Relaxed structures: AgCuHgSnTe4

A uniaxial stress strained AgCuHgSnTe4 along [100]. Positive strain is tensile. The atoms and the rest of the lattice relaxed, so that the only stress is the imposed one.

AgCuHgSnTe4 (I-4), -3% uniaxial strain along [100], relaxed in r2SCAN (VASP):
{"group": "C2", "cell": {"a": 8.967, "b": 12.665, "c": 6.211, "beta": 133.78}, "sites": [["Ag", "2a", 0, 0.9983, 0], ["Cu", "2a", 0, 0.5012, 0], ["Hg", "2b", 0, 0.751, 0.5], ["Sn", "2b", 0, 0.2492, 0.5], ["Te", "4c", 0.2313, 0.3861, 0.4709], ["Te", "4c", 0.2409, 0.614, 0.0067]]}

AgCuHgSnTe4 (I-4), -3% uniaxial strain along [100], relaxed in PBEsol (VASP):
{"group": "C2", "cell": {"a": 8.887, "b": 12.543, "c": 6.154, "beta": 133.78}, "sites": [["Ag", "2a", 0, 0.9987, 0], ["Cu", "2a", 0, 0.501, 0], ["Hg", "2b", 0, 0.751, 0.5], ["Sn", "2b", 0, 0.2492, 0.5], ["Te", "4c", 0.2342, 0.3877, 0.4728], ["Te", "4c", 0.2396, 0.6123, 0.0027]]}

AgCuHgSnTe4 (I-4), -3% uniaxial strain along [100], relaxed in BEEF-vdW (VASP):
{"group": "C2", "cell": {"a": 9.175, "b": 12.892, "c": 6.356, "beta": 133.8}, "sites": [["Ag", "2a", 0, 0.9983, 0], ["Cu", "2a", 0, 0.5013, 0], ["Hg", "2b", 0, 0.7509, 0.5], ["Sn", "2b", 0, 0.2493, 0.5], ["Te", "4c", 0.23, 0.3863, 0.4707], ["Te", "4c", 0.2421, 0.6138, 0.0093]]}

AgCuHgSnTe4 (I-4), -1.5% uniaxial strain along [100], relaxed in r2SCAN (VASP):
{"group": "C2", "cell": {"a": 9.01, "b": 12.584, "c": 6.307, "beta": 134.4}, "sites": [["Ag", "2a", 0, 0.9993, 0], ["Cu", "2a", 0, 0.5005, 0], ["Hg", "2b", 0, 0.7505, 0.5], ["Sn", "2b", 0, 0.2496, 0.5], ["Te", "4c", 0.232, 0.3863, 0.4721], ["Te", "4c", 0.2406, 0.6137, 0.0073]]}

AgCuHgSnTe4 (I-4), -1.5% uniaxial strain along [100], relaxed in PBEsol (VASP):
{"group": "C2", "cell": {"a": 8.93, "b": 12.459, "c": 6.249, "beta": 134.4}, "sites": [["Ag", "2a", 0, 0.9996, 0], ["Cu", "2a", 0, 0.5004, 0], ["Hg", "2b", 0, 0.7505, 0.5], ["Sn", "2b", 0, 0.2496, 0.5], ["Te", "4c", 0.2349, 0.3879, 0.474], ["Te", "4c", 0.2394, 0.6121, 0.0034]]}

AgCuHgSnTe4 (I-4), -1.5% uniaxial strain along [100], relaxed in BEEF-vdW (VASP):
{"group": "C2", "cell": {"a": 9.22, "b": 12.804, "c": 6.455, "beta": 134.41}, "sites": [["Ag", "2a", 0, 0.9992, 0], ["Cu", "2a", 0, 0.5006, 0], ["Hg", "2b", 0, 0.7504, 0.5], ["Sn", "2b", 0, 0.2497, 0.5], ["Te", "4c", 0.2305, 0.3865, 0.4717], ["Te", "4c", 0.2419, 0.6136, 0.01]]}

AgCuHgSnTe4 (I-4), +1.5% uniaxial strain along [100], relaxed in r2SCAN (VASP):
{"group": "C2", "cell": {"a": 9.097, "b": 12.421, "c": 6.369, "beta": 134.4}, "sites": [["Ag", "2a", 0, 0.0006, 0], ["Cu", "2a", 0, 0.4996, 0], ["Hg", "2b", 0, 0.2495, 0.5], ["Sn", "2b", 0, 0.7504, 0.5], ["Te", "4c", 0.2317, 0.6133, 0.4721], ["Te", "4c", 0.2407, 0.3867, 0.0078]]}

AgCuHgSnTe4 (I-4), +1.5% uniaxial strain along [100], relaxed in PBEsol (VASP):
{"group": "C2", "cell": {"a": 9.014, "b": 12.297, "c": 6.309, "beta": 134.41}, "sites": [["Ag", "2a", 0, 0.0006, 0], ["Cu", "2a", 0, 0.4995, 0], ["Hg", "2b", 0, 0.2495, 0.5], ["Sn", "2b", 0, 0.7504, 0.5], ["Te", "4c", 0.2345, 0.6117, 0.4738], ["Te", "4c", 0.2397, 0.3883, 0.0038]]}

AgCuHgSnTe4 (I-4), +1.5% uniaxial strain along [100], relaxed in BEEF-vdW (VASP):
{"group": "C2", "cell": {"a": 9.312, "b": 12.633, "c": 6.519, "beta": 134.41}, "sites": [["Ag", "2a", 0, 0.0008, 0], ["Cu", "2a", 0, 0.4994, 0], ["Hg", "2b", 0, 0.2495, 0.5], ["Sn", "2b", 0, 0.7503, 0.5], ["Te", "4c", 0.2301, 0.6131, 0.4717], ["Te", "4c", 0.2421, 0.3869, 0.0107]]}

AgCuHgSnTe4 (I-4), +3% uniaxial strain along [100], relaxed in r2SCAN (VASP):
{"group": "C2", "cell": {"a": 9.14, "b": 12.342, "c": 6.336, "beta": 133.81}, "sites": [["Ag", "2a", 0, 0.0013, 0], ["Cu", "2a", 0, 0.4992, 0], ["Hg", "2b", 0, 0.2489, 0.5], ["Sn", "2b", 0, 0.7509, 0.5], ["Te", "4c", 0.2308, 0.613, 0.4712], ["Te", "4c", 0.241, 0.3868, 0.0077]]}

AgCuHgSnTe4 (I-4), +3% uniaxial strain along [100], relaxed in PBEsol (VASP):
{"group": "C2", "cell": {"a": 9.058, "b": 12.212, "c": 6.276, "beta": 133.83}, "sites": [["Ag", "2a", 0, 0.0011, 0], ["Cu", "2a", 0, 0.4991, 0], ["Hg", "2b", 0, 0.249, 0.5], ["Sn", "2b", 0, 0.7508, 0.5], ["Te", "4c", 0.2338, 0.6114, 0.4731], ["Te", "4c", 0.24, 0.3886, 0.0036]]}

AgCuHgSnTe4 (I-4), +3% uniaxial strain along [100], relaxed in BEEF-vdW (VASP):
{"group": "C2", "cell": {"a": 9.359, "b": 12.547, "c": 6.488, "beta": 133.85}, "sites": [["Ag", "2a", 0, 0.0015, 0], ["Cu", "2a", 0, 0.4989, 0], ["Hg", "2b", 0, 0.2491, 0.5], ["Sn", "2b", 0, 0.7507, 0.5], ["Te", "4c", 0.2293, 0.6128, 0.4707], ["Te", "4c", 0.2426, 0.3871, 0.0107]]}

AgCuHgSnTe4 (I-4), +3% uniaxial strain along [100], other dimensions held, relaxed in r2SCAN (VASP):
{"group": "C2", "cell": {"a": 9.192, "b": 12.503, "c": 6.403, "beta": 134.15}, "sites": [["Ag", "2a", 0, 0.0009, 0], ["Cu", "2a", 0, 0.4993, 0], ["Hg", "2b", 0, 0.2493, 0.5], ["Sn", "2b", 0, 0.7506, 0.5], ["Te", "4c", 0.2307, 0.6135, 0.4714], ["Te", "4c", 0.2413, 0.3865, 0.0088]]}

AgCuHgSnTe4 (I-4), +3% uniaxial strain along [100], other dimensions held, relaxed in PBEsol (VASP):
{"group": "C2", "cell": {"a": 9.107, "b": 12.377, "c": 6.344, "beta": 134.15}, "sites": [["Ag", "2a", 0, 0.0008, 0], ["Cu", "2a", 0, 0.4993, 0], ["Hg", "2b", 0, 0.2493, 0.5], ["Sn", "2b", 0, 0.7505, 0.5], ["Te", "4c", 0.2338, 0.6117, 0.4733], ["Te", "4c", 0.2402, 0.3883, 0.0046]]}

AgCuHgSnTe4 (I-4), +3% uniaxial strain along [100], other dimensions held, relaxed in BEEF-vdW (VASP):
{"group": "C2", "cell": {"a": 9.407, "b": 12.716, "c": 6.553, "beta": 134.15}, "sites": [["Ag", "2a", 0, 0.0009, 0], ["Cu", "2a", 0, 0.4993, 0], ["Hg", "2b", 0, 0.2494, 0.5], ["Sn", "2b", 0, 0.7504, 0.5], ["Te", "4c", 0.2291, 0.6133, 0.471], ["Te", "4c", 0.2427, 0.3867, 0.0119]]}
